Relaxed structures: Ti4V3N7

A uniaxial stress strained Ti4V3N7 along [100]. Positive strain is tensile. Indices refer to the conventional cell of the ordered crystal (C2/m). On the cubic axes of the simpler crystal in which Ti and V aren't told apart, [100] is of the type <332>. The atoms and the rest of the lattice relaxed, so that the only stress is the imposed one.

Ti4V3N7 (C2/m), relaxed in PBEsol (Quantum ESPRESSO):
{"group": "C2/m", "cell": {"a": 9.687, "b": 2.928, "c": 8.867, "beta": 95.46}, "sites": [["N", "2a", 0, 0, 0], ["N", "4i", 0.0718, 0.5, 0.2818], ["N", "4i", 0.142, 0, 0.5717], ["N", "4i", 0.2144, 0.5, 0.8549], ["Ti", "4i", 0.0699, 0, 0.7879], ["Ti", "4i", 0.2112, 0, 0.3595], ["V", "2d", 0, 0.5, 0.5], ["V", "4i", 0.1559, 0.5, 0.0655]]}

Ti4V3N7 (C2/m), relaxed in LDA (CP2K):
{"group": "C2/m", "cell": {"a": 9.619, "b": 2.906, "c": 8.794, "beta": 95.48}, "sites": [["N", "2a", 0, 0, 0], ["N", "4i", 0.0718, 0.5, 0.2819], ["N", "4i", 0.1422, 0, 0.5716], ["N", "4i", 0.2144, 0.5, 0.8551], ["Ti", "4i", 0.07, 0, 0.7878], ["Ti", "4i", 0.2113, 0, 0.3592], ["V", "2d", 0, 0.5, 0.5], ["V", "4i", 0.1552, 0.5, 0.0658]]}

Ti4V3N7 (C2/m), -1% uniaxial strain along [100], relaxed in r2SCAN (VASP):
{"group": "C2/m", "cell": {"a": 9.655, "b": 2.957, "c": 8.997, "beta": 95.15}, "sites": [["N", "2a", 0, 0, 0], ["N", "4i", 0.0724, 0.5, 0.2814], ["N", "4i", 0.1425, 0, 0.5727], ["N", "4i", 0.2137, 0.5, 0.8527], ["Ti", "4i", 0.0688, 0, 0.7888], ["Ti", "4i", 0.2099, 0, 0.3613], ["V", "2d", 0, 0.5, 0.5], ["V", "4i", 0.1589, 0.5, 0.0639]]}

Ti4V3N7 (C2/m), -1% uniaxial strain along [100], relaxed in PBEsol (Quantum ESPRESSO):
{"group": "C2/m", "cell": {"a": 9.59, "b": 2.936, "c": 8.893, "beta": 95.33}, "sites": [["N", "2a", 0, 0, 0], ["N", "4i", 0.0717, 0.5, 0.2818], ["N", "4i", 0.142, 0, 0.572], ["N", "4i", 0.2148, 0.5, 0.8548], ["Ti", "4i", 0.0701, 0, 0.7884], ["Ti", "4i", 0.2111, 0, 0.3603], ["V", "2d", 0, 0.5, 0.5], ["V", "4i", 0.1558, 0.5, 0.0652]]}

Ti4V3N7 (C2/m), -1% uniaxial strain along [100], relaxed in LDA (CP2K):
{"group": "C2/m", "cell": {"a": 9.523, "b": 2.915, "c": 8.819, "beta": 95.36}, "sites": [["N", "2a", 0, 0, 0], ["N", "4i", 0.0717, 0.5, 0.2819], ["N", "4i", 0.1421, 0, 0.572], ["N", "4i", 0.2147, 0.5, 0.855], ["Ti", "4i", 0.0703, 0, 0.7882], ["Ti", "4i", 0.2112, 0, 0.36], ["V", "2d", 0, 0.5, 0.5], ["V", "4i", 0.1552, 0.5, 0.0655]]}

Ti4V3N7 (C2/m), +1% uniaxial strain along [100], relaxed in r2SCAN (VASP):
{"group": "C2/m", "cell": {"a": 9.85, "b": 2.943, "c": 8.943, "beta": 95.36}, "sites": [["N", "2a", 0, 0, 0], ["N", "4i", 0.0725, 0.5, 0.2816], ["N", "4i", 0.1427, 0, 0.5719], ["N", "4i", 0.2131, 0.5, 0.8531], ["Ti", "4i", 0.0683, 0, 0.7879], ["Ti", "4i", 0.2103, 0, 0.3597], ["V", "2d", 0, 0.5, 0.5], ["V", "4i", 0.1586, 0.5, 0.0646]]}

Ti4V3N7 (C2/m), +1% uniaxial strain along [100], relaxed in PBEsol (Quantum ESPRESSO):
{"group": "C2/m", "cell": {"a": 9.784, "b": 2.919, "c": 8.844, "beta": 95.55}, "sites": [["N", "2a", 0, 0, 0], ["N", "4i", 0.0719, 0.5, 0.2819], ["N", "4i", 0.1422, 0, 0.5714], ["N", "4i", 0.2141, 0.5, 0.8551], ["Ti", "4i", 0.0696, 0, 0.7874], ["Ti", "4i", 0.2112, 0, 0.3587], ["V", "2d", 0, 0.5, 0.5], ["V", "4i", 0.1558, 0.5, 0.0659]]}

Ti4V3N7 (C2/m), +1% uniaxial strain along [100], relaxed in LDA (CP2K):
{"group": "C2/m", "cell": {"a": 9.715, "b": 2.898, "c": 8.77, "beta": 95.57}, "sites": [["N", "2a", 0, 0, 0], ["N", "4i", 0.0718, 0.5, 0.282], ["N", "4i", 0.1423, 0, 0.5713], ["N", "4i", 0.2141, 0.5, 0.8554], ["Ti", "4i", 0.0697, 0, 0.7872], ["Ti", "4i", 0.2113, 0, 0.3583], ["V", "2d", 0, 0.5, 0.5], ["V", "4i", 0.1551, 0.5, 0.0662]]}

Ti4V3N7 (C2/m), +2% uniaxial strain along [100], relaxed in r2SCAN (VASP):
{"group": "C2/m", "cell": {"a": 9.947, "b": 2.936, "c": 8.917, "beta": 95.44}, "sites": [["N", "2a", 0, 0, 0], ["N", "4i", 0.0726, 0.5, 0.2817], ["N", "4i", 0.1428, 0, 0.5716], ["N", "4i", 0.2128, 0.5, 0.8533], ["Ti", "4i", 0.0679, 0, 0.7873], ["Ti", "4i", 0.2104, 0, 0.3588], ["V", "2d", 0, 0.5, 0.5], ["V", "4i", 0.1584, 0.5, 0.065]]}

Ti4V3N7 (C2/m), +2% uniaxial strain along [100], relaxed in PBEsol (Quantum ESPRESSO):
{"group": "C2/m", "cell": {"a": 9.881, "b": 2.911, "c": 8.819, "beta": 95.61}, "sites": [["N", "2a", 0, 0, 0], ["N", "4i", 0.0719, 0.5, 0.282], ["N", "4i", 0.1423, 0, 0.5711], ["N", "4i", 0.2138, 0.5, 0.8554], ["Ti", "4i", 0.0692, 0, 0.7868], ["Ti", "4i", 0.2111, 0, 0.3578], ["V", "2d", 0, 0.5, 0.5], ["V", "4i", 0.1556, 0.5, 0.0663]]}

Ti4V3N7 (C2/m), +2% uniaxial strain along [100], relaxed in LDA (CP2K):
{"group": "C2/m", "cell": {"a": 9.812, "b": 2.889, "c": 8.746, "beta": 95.64}, "sites": [["N", "2a", 0, 0, 0], ["N", "4i", 0.0718, 0.5, 0.2821], ["N", "4i", 0.1424, 0, 0.571], ["N", "4i", 0.2138, 0.5, 0.8556], ["Ti", "4i", 0.0693, 0, 0.7866], ["Ti", "4i", 0.2112, 0, 0.3575], ["V", "2d", 0, 0.5, 0.5], ["V", "4i", 0.1548, 0.5, 0.0666]]}

Ti4V3N7 (C2/m), +2% uniaxial strain along [100], other dimensions held, relaxed in r2SCAN (VASP):
{"group": "C2/m", "cell": {"a": 9.947, "b": 2.95, "c": 8.971, "beta": 95.38}, "sites": [["N", "2a", 0, 0, 0], ["N", "4i", 0.0727, 0.5, 0.2817], ["N", "4i", 0.1428, 0, 0.5717], ["N", "4i", 0.2127, 0.5, 0.8531], ["Ti", "4i", 0.0677, 0, 0.7878], ["Ti", "4i", 0.2103, 0, 0.3594], ["V", "2d", 0, 0.5, 0.5], ["V", "4i", 0.1593, 0.5, 0.0647]]}

Ti4V3N7 (C2/m), +2% uniaxial strain along [100], other dimensions held, relaxed in PBEsol (Quantum ESPRESSO):
{"group": "C2/m", "cell": {"a": 9.881, "b": 2.927, "c": 8.869, "beta": 95.56}, "sites": [["N", "2a", 0, 0, 0], ["N", "4i", 0.072, 0.5, 0.282], ["N", "4i", 0.1422, 0, 0.5712], ["N", "4i", 0.2138, 0.5, 0.8553], ["Ti", "4i", 0.0691, 0, 0.7873], ["Ti", "4i", 0.2111, 0, 0.3583], ["V", "2d", 0, 0.5, 0.5], ["V", "4i", 0.1563, 0.5, 0.0661]]}

Ti4V3N7 (C2/m), +2% uniaxial strain along [100], other dimensions held, relaxed in LDA (CP2K):
{"group": "C2/m", "cell": {"a": 9.812, "b": 2.906, "c": 8.796, "beta": 95.58}, "sites": [["N", "2a", 0, 0, 0], ["N", "4i", 0.0719, 0.5, 0.2821], ["N", "4i", 0.1424, 0, 0.5711], ["N", "4i", 0.2138, 0.5, 0.8555], ["Ti", "4i", 0.0693, 0, 0.7871], ["Ti", "4i", 0.2112, 0, 0.358], ["V", "2d", 0, 0.5, 0.5], ["V", "4i", 0.1556, 0.5, 0.0664]]}
